Relaxed structures: MgPb2SnTe4

In MgPb2SnTe4, one Pb atom in 8 (site 1 of 2) was replaced by Al, Sb or Au. All runs used one cell of 32 atoms, in which the atoms and the lattice relaxed.

MgPb2SnTe4 (P2/m), relaxed in r2SCAN+rVV10:
{"group": "P2/m", "cell": {"a": 7.712, "b": 4.465, "c": 7.775, "beta": 109.26}, "sites": [["Mg", "1f", 0, 0.5, 0.5], ["Pb", "1a", 0, 0, 0], ["Pb", "1e", 0.5, 0.5, 0], ["Sn", "1g", 0.5, 0, 0.5], ["Te", "2m", 0.2343, 0, 0.7289], ["Te", "2n", 0.2452, 0.5, 0.2655]]}

MgPb2SnTe4 (P2/m), relaxed in HSE06:
{"group": "P2/m", "cell": {"a": 7.737, "b": 4.476, "c": 7.798, "beta": 109.33}, "sites": [["Mg", "1f", 0, 0.5, 0.5], ["Pb", "1a", 0, 0, 0], ["Pb", "1e", 0.5, 0.5, 0], ["Sn", "1g", 0.5, 0, 0.5], ["Te", "2m", 0.2338, 0, 0.7286], ["Te", "2n", 0.2451, 0.5, 0.2657]]}

Al substituting for Pb (site 1 of 2) in MgPb2SnTe4 (P2/m), 1 in 8, spin-polarized, relaxed in r2SCAN:
{"group": "C2/m", "cell": {"a": 15.481, "b": 17.81, "c": 8.96, "beta": 125.36}, "sites": [["Al", "2a", 0, 0, 0], ["Mg", "8j", 0.2487, 0.1249, 0.4967], ["Pb", "2b", 0, 0.5, 0], ["Pb", "4g", 0, 0.2489, 0], ["Pb", "8j", 0.2494, 0.1244, 0.0005], ["Sn", "2c", 0, 0, 0.5], ["Sn", "2d", 0, 0.5, 0.5], ["Sn", "4h", 0, 0.2454, 0.5], ["Te", "4i", 0.2394, 0, 0.2548], ["Te", "4i", 0.2473, 0, 0.7273], ["Te", "8j", 0.0072, 0.1164, 0.2454], ["Te", "8j", 0.0117, 0.3733, 0.2708], ["Te", "8j", 0.2468, 0.2491, 0.727]]}

Al substituting for Pb (site 1 of 2) in MgPb2SnTe4 (P2/m), 1 in 8, spin-polarized, relaxed in PBEsol:
{"group": "C2/m", "cell": {"a": 15.284, "b": 17.619, "c": 8.842, "beta": 125.3}, "sites": [["Al", "2a", 0, 0, 0], ["Mg", "8j", 0.2482, 0.1247, 0.4964], ["Pb", "2b", 0, 0.5, 0], ["Pb", "4g", 0, 0.2494, 0], ["Pb", "8j", 0.2492, 0.3754, 0.9983], ["Sn", "2c", 0, 0, 0.5], ["Sn", "2d", 0, 0.5, 0.5], ["Sn", "4h", 0, 0.2434, 0.5], ["Te", "4i", 0.2392, 0, 0.2546], ["Te", "4i", 0.2472, 0, 0.728], ["Te", "8j", 0.0068, 0.1162, 0.2447], ["Te", "8j", 0.0115, 0.3731, 0.271], ["Te", "8j", 0.2468, 0.2491, 0.7275]]}

Al substituting for Pb (site 1 of 2) in MgPb2SnTe4 (P2/m), 1 in 8, spin-polarized, relaxed in r2SCAN+rVV10:
{"group": "C2/m", "cell": {"a": 15.386, "b": 17.704, "c": 8.907, "beta": 125.33}, "sites": [["Al", "2a", 0, 0, 0], ["Mg", "8j", 0.2484, 0.1247, 0.4966], ["Pb", "2b", 0, 0.5, 0], ["Pb", "4g", 0, 0.2491, 0], ["Pb", "8j", 0.25, 0.1246, 0.0012], ["Sn", "2c", 0, 0, 0.5], ["Sn", "2d", 0, 0.5, 0.5], ["Sn", "4h", 0, 0.2448, 0.5], ["Te", "4i", 0.2399, 0, 0.2555], ["Te", "4i", 0.2473, 0, 0.7277], ["Te", "8j", 0.0073, 0.1164, 0.2455], ["Te", "8j", 0.0115, 0.3733, 0.2707], ["Te", "8j", 0.2468, 0.2491, 0.7269]]}

Sb substituting for Pb (site 1 of 2) in MgPb2SnTe4 (P2/m), 1 in 8, relaxed in r2SCAN:
{"group": "C2/m", "cell": {"a": 15.481, "b": 17.938, "c": 8.985, "beta": 125.07}, "sites": [["Mg", "8j", 0.2498, 0.1254, 0.4996], ["Pb", "2b", 0, 0.5, 0], ["Pb", "4g", 0, 0.2502, 0], ["Pb", "8j", 0.2497, 0.3752, 0.0005], ["Sb", "2a", 0, 0, 0], ["Sn", "2c", 0, 0, 0.5], ["Sn", "2d", 0, 0.5, 0.5], ["Sn", "4h", 0, 0.2489, 0.5], ["Te", "4i", 0.2472, 0, 0.7273], ["Te", "4i", 0.2495, 0, 0.2651], ["Te", "8j", 0.0093, 0.1217, 0.2578], ["Te", "8j", 0.0107, 0.3741, 0.2682], ["Te", "8j", 0.2471, 0.2497, 0.7285]]}

Sb substituting for Pb (site 1 of 2) in MgPb2SnTe4 (P2/m), 1 in 8, relaxed in PBEsol:
{"group": "C2/m", "cell": {"a": 15.298, "b": 17.743, "c": 8.866, "beta": 125.05}, "sites": [["Mg", "8j", 0.2496, 0.1252, 0.4994], ["Pb", "2b", 0, 0.5, 0], ["Pb", "4g", 0, 0.2505, 0], ["Pb", "8j", 0.2491, 0.375, 0.0003], ["Sb", "2a", 0, 0, 0], ["Sn", "2c", 0, 0, 0.5], ["Sn", "2d", 0, 0.5, 0.5], ["Sn", "4h", 0, 0.2482, 0.5], ["Te", "4i", 0.2471, 0, 0.7276], ["Te", "4i", 0.2491, 0, 0.2643], ["Te", "8j", 0.0087, 0.1216, 0.2568], ["Te", "8j", 0.0105, 0.374, 0.2684], ["Te", "8j", 0.2471, 0.2497, 0.7289]]}

Sb substituting for Pb (site 1 of 2) in MgPb2SnTe4 (P2/m), 1 in 8, relaxed in r2SCAN+rVV10:
{"group": "C2/m", "cell": {"a": 15.378, "b": 17.844, "c": 8.929, "beta": 125.04}, "sites": [["Mg", "8j", 0.25, 0.1252, 0.4999], ["Pb", "2b", 0, 0.5, 0], ["Pb", "4g", 0, 0.2502, 0], ["Pb", "8j", 0.2495, 0.3749, 0.0008], ["Sb", "2a", 0, 0, 0], ["Sn", "2c", 0, 0, 0.5], ["Sn", "2d", 0, 0.5, 0.5], ["Sn", "4h", 0, 0.2485, 0.5], ["Te", "4i", 0.2471, 0, 0.7275], ["Te", "4i", 0.2493, 0, 0.2648], ["Te", "8j", 0.0092, 0.1219, 0.2582], ["Te", "8j", 0.0106, 0.3741, 0.2679], ["Te", "8j", 0.2471, 0.2497, 0.7285]]}

Sb substituting for Pb (site 1 of 2) in MgPb2SnTe4 (P2/m), 1 in 8, relaxed in HSE06:
{"group": "C2/m", "cell": {"a": 15.461, "b": 17.786, "c": 8.975, "beta": 125.03}, "sites": [["Mg", "8j", 0.2498, 0.1252, 0.4993], ["Pb", "2b", 0, 0.5, 0], ["Pb", "4g", 0, 0.25, 0], ["Pb", "8j", 0.2497, 0.3751, 0.0001], ["Sb", "2a", 0, 0, 0], ["Sn", "2c", 0, 0, 0.5], ["Sn", "2d", 0, 0.5, 0.5], ["Sn", "4h", 0, 0.2492, 0.5], ["Te", "4i", 0.2475, 0, 0.7265], ["Te", "4i", 0.2499, 0.5, 0.735], ["Te", "8j", 0.0093, 0.1208, 0.2562], ["Te", "8j", 0.0107, 0.3737, 0.2687], ["Te", "8j", 0.2471, 0.25, 0.7279]]}

Au substituting for Pb (site 1 of 2) in MgPb2SnTe4 (P2/m), 1 in 8, relaxed in r2SCAN:
{"group": "C2/m", "cell": {"a": 15.379, "b": 17.814, "c": 8.959, "beta": 125.32}, "sites": [["Au", "2a", 0, 0, 0], ["Mg", "8j", 0.2495, 0.1247, 0.4981], ["Pb", "2b", 0, 0.5, 0], ["Pb", "4g", 0, 0.2494, 0], ["Pb", "8j", 0.2494, 0.1242, 0.0017], ["Sn", "2c", 0, 0, 0.5], ["Sn", "2d", 0, 0.5, 0.5], ["Sn", "4h", 0, 0.2409, 0.5], ["Te", "4i", 0.2404, 0, 0.2593], ["Te", "4i", 0.2469, 0, 0.7296], ["Te", "8j", 0.0101, 0.1196, 0.2552], ["Te", "8j", 0.0112, 0.374, 0.2693], ["Te", "8j", 0.2464, 0.2487, 0.7279]]}

Au substituting for Pb (site 1 of 2) in MgPb2SnTe4 (P2/m), 1 in 8, relaxed in PBEsol:
{"group": "C2/m", "cell": {"a": 15.2, "b": 17.61, "c": 8.834, "beta": 125.27}, "sites": [["Au", "2a", 0, 0, 0], ["Mg", "8j", 0.2494, 0.1246, 0.4981], ["Pb", "2b", 0, 0.5, 0], ["Pb", "4g", 0, 0.2497, 0], ["Pb", "8j", 0.25, 0.3756, 0.998], ["Sn", "2c", 0, 0, 0.5], ["Sn", "2d", 0, 0.5, 0.5], ["Sn", "4h", 0, 0.2397, 0.5], ["Te", "4i", 0.2407, 0, 0.259], ["Te", "4i", 0.2469, 0, 0.7295], ["Te", "8j", 0.0097, 0.1175, 0.2503], ["Te", "8j", 0.0107, 0.3733, 0.2699], ["Te", "8j", 0.2465, 0.2487, 0.7283]]}

Au substituting for Pb (site 1 of 2) in MgPb2SnTe4 (P2/m), 1 in 8, relaxed in r2SCAN+rVV10:
{"group": "C2/m", "cell": {"a": 15.292, "b": 17.695, "c": 8.903, "beta": 125.28}, "sites": [["Au", "2a", 0, 0, 0], ["Mg", "8j", 0.2496, 0.1246, 0.4981], ["Pb", "2b", 0, 0.5, 0], ["Pb", "4g", 0, 0.2493, 0], ["Pb", "8j", 0.2494, 0.1242, 0.0017], ["Sn", "2c", 0, 0, 0.5], ["Sn", "2d", 0, 0.5, 0.5], ["Sn", "4h", 0, 0.2407, 0.5], ["Te", "4i", 0.2414, 0, 0.2603], ["Te", "4i", 0.2469, 0, 0.7294], ["Te", "8j", 0.0101, 0.119, 0.254], ["Te", "8j", 0.0109, 0.3738, 0.2692], ["Te", "8j", 0.2464, 0.2487, 0.7279]]}

Au substituting for Pb (site 1 of 2) in MgPb2SnTe4 (P2/m), 1 in 8, relaxed in HSE06:
{"group": "C2/m", "cell": {"a": 15.325, "b": 17.728, "c": 8.95, "beta": 125.28}, "sites": [["Au", "2a", 0, 0, 0], ["Mg", "8j", 0.249, 0.1246, 0.4977], ["Pb", "2b", 0, 0.5, 0], ["Pb", "4g", 0, 0.2492, 0], ["Pb", "8j", 0.2495, 0.3758, 0.9966], ["Sn", "2c", 0, 0, 0.5], ["Sn", "2d", 0, 0.5, 0.5], ["Sn", "4h", 0, 0.2406, 0.5], ["Te", "4i", 0.2362, 0, 0.2556], ["Te", "4i", 0.2468, 0, 0.7297], ["Te", "8j", 0.0094, 0.1205, 0.2566], ["Te", "8j", 0.0114, 0.3738, 0.269], ["Te", "8j", 0.2463, 0.249, 0.7281]]}
